Computed properties of MgGeSn2O6 (R3)

MgGeSn2O6 was built from MgGeSi2O6 (R3; itself made from GeTiO3 by substitution) by replacing Si by Sn.

Structure relaxed by rev-vdW-DF2 in the program VASP. Also run on that structure: the hybrid HSE06 (VASP).

Computing times, on virtual CPUs of a shared server
Method | k-points | One run
rev-vdW-DF2 (VASP) | 6×6×6 | 2.1 min on 2 CPUs
TPSS (VASP) | 6×6×6 | 6.4 min on 1 CPU
HSE06 (VASP) | 3×3×3 | 4.1 min on 6 CPUs
One run is the wall time to compute the 10-atom cell from scratch, at fixed geometry with those k-points, plus any analysis of its bands, orbitals and charges, which differs between methods.

The cell's proportions changed by 42% as it relaxed. In rev-vdW-DF2, the valence edge lies off the points of symmetry and was only roughly located, which at times puts the hole mass 10% or more off.

data_MgGeSn2O6
_symmetry_space_group_name_H-M 'R3'
_symmetry_Int_Tables_number 146
_cell_length_a 5.435
_cell_length_b 5.435
_cell_length_c 14.58
_cell_angle_alpha 90
_cell_angle_beta 90
_cell_angle_gamma 120
loop_
_atom_site_label
_atom_site_fract_x
_atom_site_fract_y
_atom_site_fract_z
O1 0.0041 0.3149 0.2434
O2 0.3596 0.2941 0.0843
Mg1 0 0 0.6427
Sn1 0 0 0.8513
Sn2 0 0 0.1535
Ge1 0 0 0.3692

Mg has 6 O at 2.09 to 2.23 Å; Sn has 6 O at 2.07 to 2.15 Å; Ge has 6 O at 2.22 to 2.50 Å.

Band gap (eV): rev-vdW-DF2 gives 1.89, HSE06 gives 2.97
Formation energy (eV/atom): rev-vdW-DF2 gives −1.852
Volume per atom (Å³): rev-vdW-DF2 gives 12.43
Harmonic-mean hole mass (m_e): rev-vdW-DF2 gives 1.99

In rev-vdW-DF2 the gap is indirect; the valence edge is mainly O p and Ge s; the conduction edge is mainly O p and Sn s.